Magnetic moments of La8Mn4O17 (C2)

The starting structure is that of La8Ni4O17 (C2), with Ni replaced by Mn.

Method
VASP relaxed the atoms and the lattice in PBE+U, with PBE PAW potentials (O, Mn_pv, La), a 520 eV cutoff, Gaussian smearing of 0.05 eV, U = 3.9 eV on Mn d and 3×3×4 k-points along the computed cell's own vectors. r2SCAN was run once at that geometry, with no U, from the same starting spins. The spins are collinear and spin–orbit coupling is left out, so no moment has an orbital part. An atom's moment is the part within a sphere round it, so the atoms' moments needn't add up to the cell's. In a test, such moments on V to Ni lay typically 0.2 to 0.4 μB from measured ordered moments. In a test, a search of spin orders like the one below ended with antiparallel spins for three in four known antiferromagnets, and with parallel ones for seven in eight ferromagnets.

Computing times, on virtual CPUs of a shared Intel Xeon server
Method | k-points | Work | Runs | Total CPU time
PBE+U (VASP) | 3×3×4 | 1 cell of 29 atoms, relaxed | 4 | 5.2 h
r2SCAN (VASP) | 3×3×4 | 1 cell of 29 atoms, fixed geometry | 1 | 3.4 h
A total includes any relaxation, mostly from another method's geometry, and further runs for band edges, spin states, other properties or references, whose cells and meshes can differ.

The PBE+U formation energy is against the pure elements, each relaxed by the same method but with no U on Mn. It includes the fitted corrections of Wang et al. (2021) that the Materials Project uses: −0.687 eV for each O and −1.668 eV for each Mn. In a test on known compounds, such values lay typically 0.05 eV per atom from measured enthalpies, and over 0.18 in one case of ten. It doesn't show whether the crystal is stable against other compounds.

Results
Property | Method and value
Net spin moment of the 29-atom cell | PBE+U gives 18.00 μB, r2SCAN gives 18.00 μB
Formation energy | PBE+U gives −3.257 eV/atom
Volume | PBE+U gives 14.28 Å³ per atom

In PBE+U the state given has parallel spins, and a gap at the computed k-points. Its spins started with sizes of 5 μB on Mn. The crystal was first relaxed from a start with parallel spins, and two other patterns of signs were then tried at that geometry. The first state is the one given. The nearest other had antiparallel spins that don't cancel, with a net moment of 8.00 μB for this cell, and lay 32 meV per atom of Mn above it. An order that wasn't tried may lie lower. The relaxation kept the symmetry of the atoms and their starting spins. Any distortions of under 0.02 Å were then averaged out.

Structure
The crystal is monoclinic (C2). Its 29-atom cell in POSCAR format:
La8Mn4O17
1.0
5.6941 -5.69 0.0226
5.6941 5.69 0.0226
-2.8541 0 6.3791
O Mn La
17 4 8
Direct
0.2524 0.9816 0.9657
0.1099 0.5232 0.3413
0.5622 0.5704 0.3426
0.9137 0.472 0.6322
0.5109 0.756 0.0218
0.765 0.0126 0.0787
0.1249 0.8751 0.5
0.7731 0.5001 0.0217
0.9874 0.235 0.9213
0.1043 0.1629 0.3503
0.8371 0.8957 0.6497
0.4768 0.8901 0.6587
0.0184 0.7476 0.0343
0.4999 0.2269 0.9783
0.244 0.4891 0.9782
0.4296 0.4378 0.6574
0.528 0.0863 0.3678
0.0032 0.9968 0
0.507 0.493 0
0.509 0.9952 0.0214
0.0048 0.491 0.9786
0.3273 0.8071 0.2923
0.1929 0.6727 0.7077
0.8589 0.3306 0.2848
0.3313 0.3213 0.2929
0.1946 0.1606 0.7116
0.6694 0.1411 0.7152
0.6787 0.6687 0.7071
0.8394 0.8054 0.2884

Spin moments in μB, in the same order of atoms:
PBE+U: 0.01 0.04 0.01 0.04 0.00 0.00 0.00 0.00 0.00 0.02 0.02 0.04 0.01 0.00 0.00 0.01 0.04 4.50 4.43 4.01 4.01 0.01 0.01 0.02 0.01 0.02 0.02 0.01 0.02
r2SCAN: 0.04 0.05 0.03 0.06 0.04 0.04 0.00 0.04 0.04 0.04 0.04 0.05 0.04 0.04 0.04 0.03 0.06 4.37 4.28 3.90 3.90 0.01 0.01 0.02 0.01 0.02 0.02 0.01 0.02